Relaxed structures: Mg2CdZn5O8

One point defect at a time was put into Mg2CdZn5O8: O vacancy (site 8 of 8); Cu interstitial. The perfect cell has 48 atoms. Its lattice was held, and the atoms relaxed.

Mg2CdZn5O8 (R3m), relaxed in r2SCAN:
{"group": "R3m", "cell": {"a": 3.252, "c": 64.494}, "sites": [["Cd", "3a", 0, 0, 0.3761], ["Mg", "3a", 0, 0, 0.2485], ["Mg", "3a", 0, 0, 0.6226], ["O", "3a", 0, 0, 0.0268], ["O", "3a", 0, 0, 0.1579], ["O", "3a", 0, 0, 0.2791], ["O", "3a", 0, 0, 0.4103], ["O", "3a", 0, 0, 0.5317], ["O", "3a", 0, 0, 0.6531], ["O", "3a", 0, 0, 0.7841], ["O", "3a", 0, 0, 0.9056], ["Zn", "3a", 0, 0, 0.1274], ["Zn", "3a", 0, 0, 0.5012], ["Zn", "3a", 0, 0, 0.7536], ["Zn", "3a", 0, 0, 0.8751], ["Zn", "3a", 0, 0, 0.9967]]}

Mg2CdZn5O8 (R3m), relaxed in PBEsol:
{"group": "R3m", "cell": {"a": 3.251, "c": 64.406}, "sites": [["Cd", "3a", 0, 0, 0.3762], ["Mg", "3a", 0, 0, 0.2484], ["Mg", "3a", 0, 0, 0.6227], ["O", "3a", 0, 0, 0.027], ["O", "3a", 0, 0, 0.1578], ["O", "3a", 0, 0, 0.2791], ["O", "3a", 0, 0, 0.4103], ["O", "3a", 0, 0, 0.5316], ["O", "3a", 0, 0, 0.6533], ["O", "3a", 0, 0, 0.784], ["O", "3a", 0, 0, 0.9055], ["Zn", "3a", 0, 0, 0.1273], ["Zn", "3a", 0, 0, 0.5011], ["Zn", "3a", 0, 0, 0.7535], ["Zn", "3a", 0, 0, 0.875], ["Zn", "3a", 0, 0, 0.9969]]}

Mg2CdZn5O8 (R3m), relaxed in r2SCAN+rVV10:
{"group": "R3m", "cell": {"a": 3.241, "c": 64.336}, "sites": [["Cd", "3a", 0, 0, 0.6237], ["Mg", "3a", 0, 0, 0.3773], ["Mg", "3a", 0, 0, 0.7514], ["O", "3a", 0, 0, 0.0944], ["O", "3a", 0, 0, 0.2159], ["O", "3a", 0, 0, 0.3468], ["O", "3a", 0, 0, 0.4683], ["O", "3a", 0, 0, 0.5896], ["O", "3a", 0, 0, 0.7208], ["O", "3a", 0, 0, 0.8421], ["O", "3a", 0, 0, 0.9731], ["Zn", "3a", 0, 0, 0.0032], ["Zn", "3a", 0, 0, 0.1249], ["Zn", "3a", 0, 0, 0.2463], ["Zn", "3a", 0, 0, 0.4988], ["Zn", "3a", 0, 0, 0.8726]]}

A neutral O vacancy (site 8 of 8) in Mg2CdZn5O8 (R3m), 48-atom cell, relaxed in r2SCAN:
47
Lattice="-4.8775 -2.816 0 4.8775 -2.816 0 1.6258 0.9387 21.4981" pbc="T T T"
Zn -1.626 -2.816 0.098
Zn 1.626 -2.816 0.098
Zn 0 0 0.134
O 0 -3.774 0.784
O -1.609 -0.929 0.784
O 1.609 -0.929 0.784
Mg 0 -3.755 2.784
Mg -1.626 -0.939 2.784
Mg 1.625 -0.939 2.784
O -3.251 -1.877 3.433
O 0 -1.878 3.433
O 3.251 -1.877 3.433
Mg -3.252 -1.877 5.439
Mg 0 -1.878 5.438
Mg 3.251 -1.877 5.438
O -1.626 -2.816 6.054
O 1.626 -2.816 6.054
O 0 0 6.053
Zn 0 0 8.05
Zn -1.626 -2.816 8.05
Zn 1.626 -2.816 8.05
O 0 -3.755 8.701
O -1.626 -0.939 8.701
O 1.626 -0.939 8.701
Zn 0 -3.755 10.698
Zn -1.626 -0.939 10.698
Zn 1.626 -0.938 10.698
O -3.252 -1.877 11.342
O 0 -1.877 11.341
O 3.252 -1.877 11.341
Zn -3.251 -1.877 13.339
Zn 0 -1.877 13.337
Zn 3.252 -1.877 13.337
O -1.625 -2.816 13.981
O 1.626 -2.815 13.981
O 0 0 13.981
Zn -1.622 -2.818 15.978
Zn 1.626 -2.812 15.978
Zn -0.003 -0.002 15.978
O -0.002 -3.753 16.624
O -1.623 -0.937 16.625
O 1.626 -0.942 16.624
Cd 0.236 -3.89 18.855
Cd -1.861 -1.075 18.855
Cd 1.626 -0.666 18.855
O 0 -1.877 19.657
O 3.252 -1.877 19.657

A neutral O vacancy (site 8 of 8) in Mg2CdZn5O8 (R3m), 48-atom cell, relaxed in PBEsol:
47
Lattice="-4.8766 -2.8155 0 4.8766 -2.8155 0 1.6255 0.9385 21.4687" pbc="T T T"
Zn -1.625 -2.816 0.083
Zn 1.626 -2.815 0.083
Zn 0 0 0.091
O 0 -3.775 0.759
O -1.607 -0.928 0.759
O 1.607 -0.928 0.759
Mg 0 -3.756 2.766
Mg -1.624 -0.938 2.766
Mg 1.624 -0.938 2.766
O -3.25 -1.876 3.422
O 0 -1.879 3.422
O 3.25 -1.876 3.422
Mg -3.251 -1.877 5.433
Mg 0 -1.878 5.433
Mg 3.25 -1.877 5.433
O -1.626 -2.816 6.052
O 1.625 -2.816 6.052
O 0 0 6.051
Zn -1.626 -2.816 8.044
Zn 1.625 -2.816 8.044
Zn 0 0 8.043
O 0 -3.754 8.696
O -1.626 -0.939 8.696
O 1.625 -0.938 8.696
Zn 0 -3.754 10.691
Zn -1.626 -0.939 10.691
Zn 1.625 -0.938 10.691
O -3.251 -1.877 11.336
O 0 -1.877 11.334
O 3.251 -1.877 11.334
Zn -3.251 -1.877 13.331
Zn 0 -1.877 13.328
Zn 3.251 -1.877 13.328
O -1.625 -2.816 13.973
O 1.626 -2.815 13.973
O -0.001 0 13.973
Zn -1.622 -2.817 15.968
Zn 1.626 -2.812 15.968
Zn -0.003 -0.002 15.968
O -0.001 -3.753 16.612
O -1.624 -0.938 16.613
O 1.626 -0.94 16.612
Cd 0.239 -3.892 18.832
Cd -1.864 -1.076 18.833
Cd 1.626 -0.662 18.832
O 0.001 -1.877 19.612
O 3.252 -1.877 19.612

A neutral O vacancy (site 8 of 8) in Mg2CdZn5O8 (R3m), 48-atom cell, relaxed in r2SCAN+rVV10:
47
Lattice="-4.8618 -2.8069 0 4.8618 -2.8069 0 1.6206 0.9356 21.4454" pbc="T T T"
Zn -1.62 -2.807 0.096
Zn 1.621 -2.807 0.096
Zn 0.001 0 0.092
O 0 -3.765 0.773
O -1.6 -0.924 0.772
O 1.601 -0.924 0.773
Mg 0 -3.745 2.768
Mg -1.618 -0.934 2.768
Mg 1.619 -0.934 2.768
O -3.239 -1.87 3.42
O 0 -1.873 3.42
O 3.24 -1.87 3.42
Mg -3.24 -1.871 5.421
Mg 0 -1.872 5.421
Mg 3.241 -1.871 5.421
O -1.62 -2.807 6.04
O 1.621 -2.807 6.04
O 0 0 6.038
Zn -1.62 -2.807 8.031
Zn 1.621 -2.807 8.031
Zn 0 0 8.03
O 0 -3.743 8.684
O -1.62 -0.935 8.684
O 1.621 -0.935 8.684
Zn 0 -3.743 10.674
Zn -1.621 -0.936 10.674
Zn 1.62 -0.935 10.674
O -3.241 -1.871 11.32
O 0 -1.871 11.319
O 3.241 -1.871 11.319
Zn -3.241 -1.871 13.311
Zn 0 -1.871 13.309
Zn 3.241 -1.871 13.309
O -1.62 -2.807 13.955
O 1.62 -2.807 13.955
O -0.001 0 13.955
Zn -1.618 -2.809 15.945
Zn 1.62 -2.804 15.945
Zn -0.004 -0.002 15.945
O -0.003 -3.741 16.593
O -1.618 -0.934 16.593
O 1.62 -0.939 16.593
Cd 0.237 -3.88 18.813
Cd -1.859 -1.073 18.813
Cd 1.62 -0.662 18.813
O -0.001 -1.872 19.605
O 3.24 -1.872 19.605

A neutral Cu interstitial in Mg2CdZn5O8 (R3m), 48-atom cell, relaxed in r2SCAN:
49
Lattice="-4.8775 -2.816 0 4.8775 -2.816 0 1.6258 0.9387 21.4981" pbc="T T T"
Zn 1.587 -2.754 0.199
Zn 0.103 -5.518 0.439
Zn -1.639 -2.904 0.437
O 3.247 -3.713 0.916
O 0.042 -3.671 1.036
O 1.609 -0.958 1.035
Mg 3.257 -3.719 2.903
Mg 0.024 -3.708 2.987
Mg 1.631 -0.924 2.986
O 1.648 -4.665 3.559
O 3.272 -1.852 3.559
O -0.008 -1.833 3.579
Mg 1.649 -4.664 5.53
Mg 3.271 -1.855 5.53
Mg 0.007 -1.842 5.542
O -1.61 -2.794 6.108
O 1.64 -2.786 6.1
O 4.899 -2.782 6.109
Zn -1.604 -2.792 8.074
Zn 1.648 -2.792 8.068
Zn 4.9 -2.788 8.075
O 0.023 -3.727 8.678
O 3.274 -3.729 8.674
O 1.648 -0.915 8.673
Zn 0.03 -3.732 10.645
Zn 3.28 -3.735 10.642
Zn 1.658 -0.921 10.638
O -3.223 -1.861 11.235
O 0.031 -1.853 11.236
O 3.283 -1.858 11.238
Zn -3.219 -1.878 13.2
Zn 3.289 -1.861 13.204
Zn 0.049 -1.849 13.2
O -1.575 -2.794 13.791
O 1.665 -2.815 13.79
O 4.907 -2.795 13.824
Zn -1.546 -2.783 15.743
Zn 1.67 -2.846 15.742
Zn 4.903 -2.794 15.795
O 1.685 -0.936 16.27
O 0.045 -3.739 16.435
O -1.584 -0.929 16.436
Cd 1.883 -1.052 18.387
Cd 0.052 -3.596 18.623
Cd -1.705 -1.008 18.624
O 3.339 -1.889 19.743
O 1.583 -4.419 19.983
O -0.222 -1.918 19.981
Cu 0.477 -0.235 20.138

A neutral Cu interstitial in Mg2CdZn5O8 (R3m), 48-atom cell, relaxed in PBEsol:
49
Lattice="-4.8766 -2.8155 0 4.8766 -2.8155 0 1.6255 0.9385 21.4687" pbc="T T T"
Zn 1.592 -2.755 0.188
Zn 0.1 -5.522 0.429
Zn -1.634 -2.895 0.428
O 3.247 -3.71 0.906
O 0.046 -3.672 1.017
O 1.613 -0.957 1.016
Mg 3.258 -3.718 2.897
Mg 0.025 -3.707 2.976
Mg 1.633 -0.923 2.976
O 1.649 -4.664 3.553
O 3.273 -1.851 3.554
O -0.006 -1.833 3.572
Mg 1.648 -4.662 5.53
Mg 3.27 -1.853 5.53
Mg 0.007 -1.841 5.541
O -1.611 -2.792 6.107
O 1.639 -2.784 6.099
O 4.898 -2.78 6.108
Zn -1.606 -2.79 8.07
Zn 1.645 -2.79 8.064
Zn 4.897 -2.786 8.071
O 0.02 -3.725 8.672
O 3.27 -3.727 8.668
O 1.645 -0.914 8.667
Zn 0.025 -3.73 10.638
Zn 3.274 -3.732 10.635
Zn 1.653 -0.918 10.631
O 1.649 -4.674 11.225
O 0.026 -1.851 11.226
O 3.277 -1.856 11.228
Zn -3.225 -1.875 13.188
Zn 3.282 -1.859 13.192
Zn 0.041 -1.847 13.188
O -1.583 -2.792 13.777
O 1.657 -2.811 13.776
O 4.9 -2.793 13.811
Zn -1.552 -2.782 15.726
Zn 1.664 -2.843 15.725
Zn 4.897 -2.792 15.779
O 1.677 -0.933 16.257
O 0.039 -3.737 16.414
O -1.589 -0.927 16.414
Cd 1.911 -1.071 18.357
Cd 0.068 -3.596 18.586
Cd -1.694 -1.021 18.587
O 3.36 -1.901 19.707
O 1.592 -4.424 19.941
O -0.209 -1.921 19.938
Cu 0.485 -0.238 20.092

A neutral Cu interstitial in Mg2CdZn5O8 (R3m), 48-atom cell, relaxed in r2SCAN+rVV10:
49
Lattice="-4.8618 -2.8069 0 4.8618 -2.8069 0 1.6206 0.9356 21.4454" pbc="T T T"
Zn 1.578 -2.744 0.191
Zn 0.105 -5.5 0.436
Zn -1.634 -2.898 0.436
O 3.235 -3.701 0.909
O 0.044 -3.658 1.034
O 1.603 -0.958 1.033
Mg 3.246 -3.707 2.891
Mg 0.024 -3.696 2.98
Mg 1.626 -0.922 2.98
O 1.644 -4.651 3.55
O -0.009 -1.827 3.57
O 3.262 -1.848 3.55
Mg 1.645 -4.649 5.517
Mg 0.008 -1.837 5.53
Mg 3.261 -1.85 5.517
O -1.604 -2.786 6.095
O 1.635 -2.777 6.087
O 4.885 -2.773 6.096
Zn -1.597 -2.785 8.057
Zn 1.644 -2.784 8.051
Zn 4.887 -2.78 8.058
O 0.025 -3.716 8.66
O 3.265 -3.718 8.655
O 1.644 -0.914 8.654
Zn 0.033 -3.721 10.622
Zn 3.272 -3.724 10.618
Zn 1.656 -0.919 10.614
O -3.21 -1.856 11.209
O 3.275 -1.853 11.212
O 0.034 -1.848 11.21
Zn -3.206 -1.873 13.168
Zn 3.28 -1.856 13.172
Zn 0.051 -1.843 13.168
O -1.568 -2.786 13.756
O 1.661 -2.806 13.756
O 4.893 -2.787 13.791
Zn -1.537 -2.776 15.703
Zn 1.669 -2.838 15.703
Zn 4.891 -2.786 15.756
O 1.683 -0.934 16.228
O 0.049 -3.729 16.393
O -1.575 -0.927 16.393
Cd 1.863 -1.039 18.344
Cd 0.048 -3.58 18.571
Cd -1.705 -1.003 18.572
O 3.321 -1.879 19.689
O 1.574 -4.398 19.934
O -0.232 -1.914 19.933
Cu 0.461 -0.228 20.095
